Computed properties of SnGeCSi5 (Amm2)

This crystal was built from SnGe2Si5 (Amm2; itself made from Si by substitution) by replacing 50% of the Ge by C in an ordered pattern.

Structure relaxed by PBEsol in the program GPAW. Relaxed separately: the machine-learned potential PET-OMat-S and PBE (VASP).

Computing times, on virtual CPUs of a shared server
Method | k-points | One run
PBEsol (GPAW) | 9×6×6 | 2.7 min on 2 CPUs
PBE (VASP) | 9×6×6 | not given
r2SCAN (VASP) | 9×6×6 | not given
PET-OMat-S | n/a | under 1 s on 1 CPU
One run is the wall time to compute the 8-atom cell from scratch, at fixed geometry with those k-points, plus any analysis of its bands, orbitals and charges, which differs between methods.

An atom moved by 0.8 Å as the cell relaxed, so its bonds may not be those that it was built with. The density of states is a broadened average over interpolated bands, and can be 20% or more from the value at the Fermi level itself. The formation energy's elemental references include diamond-cubic C. A review of the runs doubts the density of states, as the average over energy may be far from the value at the Fermi level itself, and can even change the other way.

The crystal is orthorhombic (Amm2). Its primitive cell in POSCAR format:
SnGeCSi5
1.0
3.5959 0 0
0 4.0766 4.865
0 -4.0766 4.865
Si C Ge Sn
5 1 1 1
Direct
0 0.242 0.242
0 0.3652 0.8597
0.5 0.2794 0.6572
0 0.8597 0.3652
0.5 0.6572 0.2794
0.5 0.349 0.349
0.5 0.9747 0.9747
0 0.773 0.773

At 0 K, PET-OMat-S finds no imaginary vibration in a supercell of 64 atoms. In PBEsol it is unstable against its elements.

Method | Formation energy (eV/atom) | Volume per atom (Å³) | Bulk modulus (GPa) | Density of states within 0.4 eV of E_F (states/eV per atom)
PBEsol | 0.358 | 17.83 | n/a | 0.27
PET-OMat-S | 0.396 | 18.47 | 78 | n/a
PBE | 0.393 | 18.41 | n/a | 0.27

It has no band gap in PBEsol.